Computed properties of Cu2Ga2S5 (P-3m1)

Cu2Ga2S5 was modelled from Mn2Ga2S5 (P-3m1) by replacing Mn by Cu.

r2SCAN+rVV10: meta-GGA DFT (our DFT code), gave the structure
rVV10: plane-wave DFT (our DFT code), relaxed for itself

Computing times, on virtual CPUs of a shared AMD EPYC server
Method | k-points | One run
r2SCAN+rVV10 (our DFT code) | 10×10×2 | 38 s on 1 CPU
rVV10 (our DFT code) | 10×10×2 | 17 s on 1 CPU
r2SCAN+SOC (VASP) | 10×10×2 | not given
v2-sregTM (VASP) | 10×10×2 | not given
r2SCAN (GPAW) | 10×10×2 | not given
HSE06 (our DFT code) | 5×5×1 | 42 s on 1 CPU
PBEsol+DMFT (w2dynamics) | 10×10×2 | not given
One run is the wall time to compute the 9-atom cell from scratch, at fixed geometry with those k-points, plus any analysis of its bands, orbitals and charges, which differs between methods. DMFT's k-points and times are for primitive cells, which can have fewer atoms, and one run covers its bands and all the iterations of its loop.

A machine-learned potential finds that this structure, once disturbed, distorts and gains at least 9 meV per atom. r2SCAN+rVV10: This metal's phonons change too much with the k-mesh or smearing to give. The formation energy's elemental references include the S8 molecule. The density of states is a broadened average over interpolated bands, and can be 20% or more from the value at the Fermi level itself.

The crystal is trigonal (P-3m1). Its primitive cell in JSON:
{"lattice_angstrom": [[3.5796, 0.0, 0.0], [-1.7898, 3.1001, 0.0], [0.0, 0.0, 14.8279]], "species": ["S", "S", "S", "S", "S", "Cu", "Cu", "Ga", "Ga"], "fractional": [[0.0, 0.0, 0.0], [0.3333, 0.6667, 0.3924], [0.6667, 0.3333, 0.6076], [0.3333, 0.6667, 0.8269], [0.6667, 0.3333, 0.1731], [0.3333, 0.6667, 0.0957], [0.6667, 0.3333, 0.9043], [0.3333, 0.6667, 0.6781], [0.6667, 0.3333, 0.3219]]}

Formation energy (eV/atom): r2SCAN+rVV10 gives −0.580, rVV10 gives −0.506
Volume per atom (Å³): r2SCAN+rVV10 gives 18.28, rVV10 gives 19.20
Bulk modulus (GPa): rVV10 gives 49
Density of states at E_F (states/eV per atom): r2SCAN+rVV10 gives 0.46, rVV10 gives 0.49

It has no band gap in r2SCAN+rVV10, and the states at the Fermi level are mainly S p and Cu d. Dynamical mean-field theory (PBEsol+DMFT in w2dynamics; U = 9.4 eV and J = 0.98 eV on Cu d; a static U of 3 eV on S p) describes the paramagnet at 600 K. Such results depend on U and J, and some true Mott insulators stay metals. The paramagnet is a Fermi liquid. It has a mass enhancement of 1.0 and no large unscreened d moment.

At 0 K, r2SCAN+rVV10 finds it unstable, with imaginary vibration at the zone centre (down to 45i cm⁻¹).